Relaxed structures: PtSe2

Biaxial strain was applied to PtSe2 in the (0001) plane. Positive strain is tensile. The atoms and the rest of the lattice relaxed, so that the only stress is the imposed one.

PtSe2 (P-3m1), -0.75% biaxial strain in the (0001) plane, relaxed in PBE+D3(BJ) (VASP):
{"group": "P-3m1", "cell": {"a": 3.744, "c": 4.872}, "sites": [["Pt", "1a", 0, 0, 0], ["Se", "2d", "1/3", "2/3", 0.266]]}

PtSe2 (P-3m1), -1.5% biaxial strain in the (0001) plane, relaxed in PBE+D3(BJ) (VASP):
{"group": "P-3m1", "cell": {"a": 3.715, "c": 4.926}, "sites": [["Pt", "1a", 0, 0, 0], ["Se", "2d", "1/3", "2/3", 0.2663]]}

PtSe2 (P-3m1), -2.25% biaxial strain in the (0001) plane, relaxed in PBE+D3(BJ) (VASP):
{"group": "P-3m1", "cell": {"a": 3.687, "c": 4.984}, "sites": [["Pt", "1a", 0, 0, 0], ["Se", "2d", "1/3", "2/3", 0.2665]]}

PtSe2 (P-3m1), -2.25% biaxial strain in the (0001) plane, other dimensions held, relaxed in PBE+D3(BJ) (VASP):
{"group": "P-3m1", "cell": {"a": 3.687, "c": 4.82}, "sites": [["Pt", "1a", 0, 0, 0], ["Se", "2d", "1/3", "2/3", 0.2732]]}
